Crystal record: Pd3In4Sn (P4mm)

Pd3In4Sn was modelled from Cu3In4Sn (Cmm2; itself made from In by substitution) by replacing Cu by Pd.

How was it computed?
VASP relaxed the cell in PBE+D3(BJ), with PBE PAW potentials (Pd, In_d, Sn_d), a 500 eV cutoff, Gaussian smearing of 0.1 eV.

Computing times, on virtual CPUs of a shared server
Method | k-points | One run
PBE+D3(BJ) (VASP) | 13×13×3 | 3.5 min on 2 CPUs
One run is the wall time to compute the 8-atom cell from scratch, at fixed geometry with those k-points, plus any analysis of its bands, orbitals and charges, which differs between methods.

A machine-learned potential finds that this structure, once disturbed, distorts and gains at least 66 meV per atom. The density of states is a broadened average over interpolated bands, and can be 20% or more from the value at the Fermi level itself. In a related crystal, the density of states at E_F still moved on a denser k-mesh.

Where are the atoms?
The crystal is tetragonal (P4mm). Its primitive cell in POSCAR format:
Pd3In4Sn
1.0
2.2732 -2.2732 0
2.2732 2.2732 0
0 0 15.3563
Pd In Sn
3 4 1
Direct
0 0 0.2628
0 0 0.4778
0.5 0.5 0.8826
0 0 0.9943
0.5 0.5 0.1487
0.5 0.5 0.3704
0 0 0.7685
0.5 0.5 0.5949

What does the calculation predict?
Property | PBE+D3(BJ)
Formation energy (eV/atom) | −0.333
Volume per atom (Å³) | 19.84
Density of states at E_F (states/eV per atom) | 0.40

It has no band gap in PBE+D3(BJ).